InGa3Se4 (P3m1)

This crystal was built from InGa3S4 (P3m1; itself made from GaS by substitution) by replacing S by Se.

PBE+D3(BJ): plane-wave DFT (our DFT code), gave the structure
HSE06: hybrid DFT (our DFT code), at the PBE+D3(BJ) geometry
r2SCAN: meta-GGA DFT (VASP), at the PBE+D3(BJ) geometry
PBE+D3: plane-wave DFT (VASP), relaxed for itself

Computing times, on virtual CPUs of a shared Intel Xeon (Granite Rapids) server
Method | k-points | One run
PBE+D3(BJ) (our DFT code) | 12×12×3 | 3 min on 1 CPU
PBE+D3 (VASP) | 12×12×3 | not given
r2SCAN (VASP) | 12×12×3 | not given
HSE06 (our DFT code) | 7×7×2 | 2.9 min on 4 CPUs
One run is the wall time to compute the 8-atom cell from scratch, at fixed geometry with those k-points, plus any analysis of its bands, orbitals and charges, which differs between methods.

The crystal is trigonal (P3m1). Its primitive cell in POSCAR format:
InGa3Se4
1.0
1.9145 -3.3159 0
-3.8289 0 0
0 0 -16.1927
Se Ga In
4 3 1
Direct
0.6667 0.3333 0.0927
0 0 0.6047
0 0 0.8979
0.6667 0.3333 0.4124
0.6667 0.3333 0.6756
0 0 0.1641
0.6667 0.3333 0.8267
0 0 0.3259

Band gap (eV): PBE+D3(BJ) gives 0.62, HSE06 gives 1.44, r2SCAN gives 1.06, PBE+D3 gives 0.52
Formation energy (eV/atom): PBE+D3(BJ) gives −0.523, PBE+D3 gives −0.568
Volume per atom (Å³): PBE+D3(BJ) gives 25.70, PBE+D3 gives 26.30
Harmonic-mean electron mass (m_e): PBE+D3(BJ) gives 0.097, PBE+D3 gives 0.093
Harmonic-mean hole mass (m_e): PBE+D3(BJ) gives 0.19, PBE+D3 gives 0.18
Highest TO phonon at Γ (cm⁻¹): PBE+D3(BJ) gives 297

In PBE+D3(BJ) the gap is direct; the valence edge is mainly Se p.

At 0 K, PBE+D3(BJ) finds no imaginary vibration at the zone centre.